Relaxed structures: NaLiSc2S4

Hydrostatic pressure was applied to NaLiSc2S4. The atoms and the lattice relaxed at each pressure.

NaLiSc2S4 (P3m1), at 4 GPa, relaxed in HSE06 (VASP):
{"group": "P3m1", "cell": {"a": 3.643, "c": 25.183}, "sites": [["Li", "1a", 0, 0, 0.5068], ["Li", "1b", "1/3", "2/3", 0.744], ["Na", "1a", 0, 0, 0.9938], ["Na", "1b", "1/3", "2/3", 0.2527], ["S", "1a", 0, 0, 0.1808], ["S", "1a", 0, 0, 0.6844], ["S", "1b", "1/3", "2/3", 0.0663], ["S", "1b", "1/3", "2/3", 0.4389], ["S", "1b", "1/3", "2/3", 0.5694], ["S", "1b", "1/3", "2/3", 0.9178], ["S", "1c", "2/3", "1/3", 0.3236], ["S", "1c", "2/3", "1/3", 0.8025], ["Sc", "1a", 0, 0, 0.3809], ["Sc", "1a", 0, 0, 0.8601], ["Sc", "1c", "2/3", "1/3", 0.1237], ["Sc", "1c", "2/3", "1/3", 0.627]]}

NaLiSc2S4 (P3m1), at 4 GPa, relaxed in PBEsol (Quantum ESPRESSO):
{"group": "P3m1", "cell": {"a": 3.607, "c": 24.958}, "sites": [["Li", "1a", 0, 0, 0.5072], ["Li", "1b", "1/3", "2/3", 0.7436], ["Na", "1a", 0, 0, 0.9933], ["Na", "1b", "1/3", "2/3", 0.2529], ["S", "1a", 0, 0, 0.1811], ["S", "1a", 0, 0, 0.6846], ["S", "1b", "1/3", "2/3", 0.0659], ["S", "1b", "1/3", "2/3", 0.44], ["S", "1b", "1/3", "2/3", 0.5691], ["S", "1b", "1/3", "2/3", 0.9175], ["S", "1c", "2/3", "1/3", 0.3241], ["S", "1c", "2/3", "1/3", 0.8016], ["Sc", "1a", 0, 0, 0.3816], ["Sc", "1a", 0, 0, 0.8594], ["Sc", "1c", "2/3", "1/3", 0.1236], ["Sc", "1c", "2/3", "1/3", 0.627]]}

NaLiSc2S4 (P3m1), at 4 GPa, relaxed in r2SCAN (VASP):
{"group": "P3m1", "cell": {"a": 3.649, "c": 25.136}, "sites": [["Li", "1a", 0, 0, 0.506], ["Li", "1b", "1/3", "2/3", 0.7441], ["Na", "1a", 0, 0, 0.9944], ["Na", "1b", "1/3", "2/3", 0.2524], ["S", "1a", 0, 0, 0.1815], ["S", "1a", 0, 0, 0.6844], ["S", "1b", "1/3", "2/3", 0.0664], ["S", "1b", "1/3", "2/3", 0.4383], ["S", "1b", "1/3", "2/3", 0.5689], ["S", "1b", "1/3", "2/3", 0.919], ["S", "1c", "2/3", "1/3", 0.3225], ["S", "1c", "2/3", "1/3", 0.803], ["Sc", "1a", 0, 0, 0.38], ["Sc", "1a", 0, 0, 0.8608], ["Sc", "1c", "2/3", "1/3", 0.1241], ["Sc", "1c", "2/3", "1/3", 0.6267]]}

NaLiSc2S4 (P3m1), at 8 GPa, relaxed in HSE06 (VASP):
{"group": "P3m1", "cell": {"a": 3.589, "c": 24.695}, "sites": [["Li", "1a", 0, 0, 0.5068], ["Li", "1b", "1/3", "2/3", 0.7438], ["Na", "1a", 0, 0, 0.9937], ["Na", "1b", "1/3", "2/3", 0.2526], ["S", "1a", 0, 0, 0.182], ["S", "1a", 0, 0, 0.6856], ["S", "1b", "1/3", "2/3", 0.0653], ["S", "1b", "1/3", "2/3", 0.44], ["S", "1b", "1/3", "2/3", 0.5685], ["S", "1b", "1/3", "2/3", 0.9188], ["S", "1c", "2/3", "1/3", 0.3226], ["S", "1c", "2/3", "1/3", 0.8012], ["Sc", "1a", 0, 0, 0.3809], ["Sc", "1a", 0, 0, 0.8599], ["Sc", "1c", "2/3", "1/3", 0.1238], ["Sc", "1c", "2/3", "1/3", 0.6271]]}

NaLiSc2S4 (P3m1), at 8 GPa, relaxed in PBEsol (Quantum ESPRESSO):
{"group": "P3m1", "cell": {"a": 3.554, "c": 24.481}, "sites": [["Li", "1a", 0, 0, 0.5072], ["Li", "1b", "1/3", "2/3", 0.7435], ["Na", "1a", 0, 0, 0.9933], ["Na", "1b", "1/3", "2/3", 0.2529], ["S", "1a", 0, 0, 0.1822], ["S", "1a", 0, 0, 0.6858], ["S", "1b", "1/3", "2/3", 0.065], ["S", "1b", "1/3", "2/3", 0.4411], ["S", "1b", "1/3", "2/3", 0.5681], ["S", "1b", "1/3", "2/3", 0.9185], ["S", "1c", "2/3", "1/3", 0.323], ["S", "1c", "2/3", "1/3", 0.8004], ["Sc", "1a", 0, 0, 0.3816], ["Sc", "1a", 0, 0, 0.8593], ["Sc", "1c", "2/3", "1/3", 0.1237], ["Sc", "1c", "2/3", "1/3", 0.627]]}

NaLiSc2S4 (P3m1), at 8 GPa, relaxed in r2SCAN (VASP):
{"group": "P3m1", "cell": {"a": 3.596, "c": 24.664}, "sites": [["Li", "1a", 0, 0, 0.5057], ["Li", "1b", "1/3", "2/3", 0.744], ["Na", "1a", 0, 0, 0.9946], ["Na", "1b", "1/3", "2/3", 0.2522], ["S", "1a", 0, 0, 0.1826], ["S", "1a", 0, 0, 0.6856], ["S", "1b", "1/3", "2/3", 0.0656], ["S", "1b", "1/3", "2/3", 0.4392], ["S", "1b", "1/3", "2/3", 0.5679], ["S", "1b", "1/3", "2/3", 0.9201], ["S", "1c", "2/3", "1/3", 0.3214], ["S", "1c", "2/3", "1/3", 0.802], ["Sc", "1a", 0, 0, 0.3798], ["Sc", "1a", 0, 0, 0.8609], ["Sc", "1c", "2/3", "1/3", 0.1242], ["Sc", "1c", "2/3", "1/3", 0.6268]]}

NaLiSc2S4 (P3m1), at 16 GPa, relaxed in HSE06 (VASP):
{"group": "P3m1", "cell": {"a": 3.504, "c": 23.994}, "sites": [["Li", "1a", 0, 0, 0.5069], ["Li", "1b", "1/3", "2/3", 0.7439], ["Na", "1a", 0, 0, 0.9935], ["Na", "1b", "1/3", "2/3", 0.2525], ["S", "1a", 0, 0, 0.1836], ["S", "1a", 0, 0, 0.6874], ["S", "1b", "1/3", "2/3", 0.0639], ["S", "1b", "1/3", "2/3", 0.4416], ["S", "1b", "1/3", "2/3", 0.5671], ["S", "1b", "1/3", "2/3", 0.9202], ["S", "1c", "2/3", "1/3", 0.321], ["S", "1c", "2/3", "1/3", 0.7995], ["Sc", "1a", 0, 0, 0.3809], ["Sc", "1a", 0, 0, 0.8597], ["Sc", "1c", "2/3", "1/3", 0.1238], ["Sc", "1c", "2/3", "1/3", 0.6272]]}

NaLiSc2S4 (P3m1), at 16 GPa, relaxed in PBEsol (Quantum ESPRESSO):
{"group": "P3m1", "cell": {"a": 3.47, "c": 23.797}, "sites": [["Li", "1a", 0, 0, 0.5073], ["Li", "1b", "1/3", "2/3", 0.7434], ["Na", "1a", 0, 0, 0.9932], ["Na", "1b", "1/3", "2/3", 0.2529], ["S", "1a", 0, 0, 0.1839], ["S", "1a", 0, 0, 0.6874], ["S", "1b", "1/3", "2/3", 0.0636], ["S", "1b", "1/3", "2/3", 0.4426], ["S", "1b", "1/3", "2/3", 0.5667], ["S", "1b", "1/3", "2/3", 0.9199], ["S", "1c", "2/3", "1/3", 0.3215], ["S", "1c", "2/3", "1/3", 0.7987], ["Sc", "1a", 0, 0, 0.3817], ["Sc", "1a", 0, 0, 0.8591], ["Sc", "1c", "2/3", "1/3", 0.1238], ["Sc", "1c", "2/3", "1/3", 0.627]]}

NaLiSc2S4 (P3m1), at 16 GPa, relaxed in r2SCAN (VASP):
{"group": "P3m1", "cell": {"a": 3.512, "c": 23.976}, "sites": [["Li", "1a", 0, 0, 0.5066], ["Li", "1b", "1/3", "2/3", 0.7444], ["Na", "1a", 0, 0, 0.9938], ["Na", "1b", "1/3", "2/3", 0.2521], ["S", "1a", 0, 0, 0.1838], ["S", "1a", 0, 0, 0.6874], ["S", "1b", "1/3", "2/3", 0.0637], ["S", "1b", "1/3", "2/3", 0.441], ["S", "1b", "1/3", "2/3", 0.5669], ["S", "1b", "1/3", "2/3", 0.9211], ["S", "1c", "2/3", "1/3", 0.3201], ["S", "1c", "2/3", "1/3", 0.8001], ["Sc", "1a", 0, 0, 0.3801], ["Sc", "1a", 0, 0, 0.8604], ["Sc", "1c", "2/3", "1/3", 0.1239], ["Sc", "1c", "2/3", "1/3", 0.6272]]}
